Relaxed structures: Ge3N4

In Ge3N4, every N atom was replaced by P, As or Sb. Each began in the structure of Ge3N4, and the atoms and the lattice relaxed within its symmetry.

Ge3N4 (P63/m), relaxed in LDA (CP2K):
{"group": "P6_3/m", "cell": {"a": 7.95, "c": 3.042}, "sites": [["Ge", "6h", 0.1698, 0.4066, 0.75], ["N", "2d", "1/3", "2/3", 0.75], ["N", "6h", 0.0261, 0.3306, 0.25]]}

Ge3P4 (P63/m), unstable to distortion according to a learned potential, relaxed in PBE (our DFT code):
{"group": "P6_3/m", "cell": {"a": 10.046, "c": 3.874}, "sites": [["Ge", "6h", 0.1803, 0.3972, 0.75], ["P", "2d", "1/3", "2/3", 0.75], ["P", "6h", 0.0387, 0.3939, 0.25]]}

Ge3As4 (P63/m), unstable to distortion according to a learned potential, relaxed in PBE (our DFT code):
{"group": "P6_3/m", "cell": {"a": 10.472, "c": 4.095}, "sites": [["As", "2d", "1/3", "2/3", 0.75], ["As", "6h", 0.0479, 0.4044, 0.25], ["Ge", "6h", 0.1833, 0.3924, 0.75]]}

Ge3Sb4 (P63/m), unstable to distortion according to a learned potential, relaxed in PBE (our DFT code):
{"group": "P6_3/m", "cell": {"a": 11.233, "c": 4.428}, "sites": [["Ge", "6h", 0.1844, 0.3873, 0.75], ["Sb", "2d", "1/3", "2/3", 0.75], ["Sb", "6h", 0.0547, 0.4174, 0.25]]}

Ge3Sb4 (P63/m), unstable to distortion according to a learned potential, relaxed in r2SCAN (our DFT code):
{"group": "P6_3/m", "cell": {"a": 11.137, "c": 4.42}, "sites": [["Ge", "6h", 0.1829, 0.3888, 0.75], ["Sb", "2d", "1/3", "2/3", 0.75], ["Sb", "6h", 0.0519, 0.4103, 0.25]]}

Ge3Sb4 (P63/m), unstable to distortion according to a learned potential, relaxed in LDA (CP2K):
{"group": "P6_3/m", "cell": {"a": 10.931, "c": 4.345}, "sites": [["Ge", "6h", 0.1832, 0.3854, 0.75], ["Sb", "2d", "1/3", "2/3", 0.75], ["Sb", "6h", 0.0552, 0.4177, 0.25]]}
